In2GaAl2As5 (I-4m2)

This crystal was derived from In2GaAl2P5 (I-4m2; itself made from InP by substitution) by replacing P by As.

The geometry is from r2SCAN (our DFT code, 500 eV cutoff) under symmetry constraints. Single-point runs followed with the hybrid HSE06 (VASP).

Computing times, on virtual CPUs of a shared AMD EPYC server
Method | k-points | One run
r2SCAN (our DFT code) | 6×6×6 | 90 s on 1 CPU
r2SCAN+D3(BJ) (our DFT code) | 6×6×6 | 53 s on 1 CPU
HSE06 (VASP) | 4×4×4 | not given
DD-r2SCANH+SOC (our DFT code) | 4×4×4 | 2.6 min on 12 CPUs
One run is the wall time to compute the 10-atom cell from scratch, at fixed geometry with those k-points, plus any analysis of its bands, orbitals and charges, which differs between methods. One run of DD-r2SCANH+SOC (our DFT code) leaves out the run for its permittivity.

For the thermal conductivity, force constants were fitted to randomly displaced supercells, with k-meshes of their own, for the phonons' Boltzmann equation with three-phonon, four-phonon and isotope scattering. The crystal is perfect, ordered and at its 0 K volume, and conduction and scattering by electrons are left out. With r2SCAN or PBEsol, half of about 90 measured crystals came within a fifth and nine in ten within a factor of 2, not counting the softest and most anharmonic, for which no value is given. A random alloy can conduct several times less than an ordered one, and tens of times less if its masses differ widely. A learned potential lacks long-range dipole forces, and is typically 10 to 25% from DFT.

Property | r2SCAN | HSE06
Band gap (eV) | 1.00 | 1.33
Formation energy (eV/atom) | −0.482 | n/a
Volume per atom (Å³) | 24.96 | n/a
Mean lattice thermal conductivity at 300 K (W/(m K)) | 18.4 | n/a

In r2SCAN the gap is direct; the valence edge is mainly As p. PBEsol in our DFT code disagrees on the band gap, giving 0.48 eV. Local-orbital PBEsol in the program SIESTA disagrees on the band gap, giving 0.58 eV. The tight-binding model GFN1-xTB has no result, as it failed a test of convergence.

At 0 K, r2SCAN finds no imaginary vibration at the zone centre.

The crystal is tetragonal (I-4m2). Its primitive cell in POSCAR format:
In2GaAl2As5
1.0
0 -4.1288 0
-4.1288 0 0
2.0644 -2.0644 -14.644
Al As Ga In
2 5 1 2
Direct
0.7972 0.2028 0.4057
0.2028 0.7972 0.5943
0.1565 0.3435 0.6869
0.5467 0.9533 0.9066
0.9533 0.5467 0.0934
0.3435 0.1565 0.313
0.75 0.75 0.5
0 0 0
0.6015 0.3985 0.7969
0.3985 0.6015 0.2031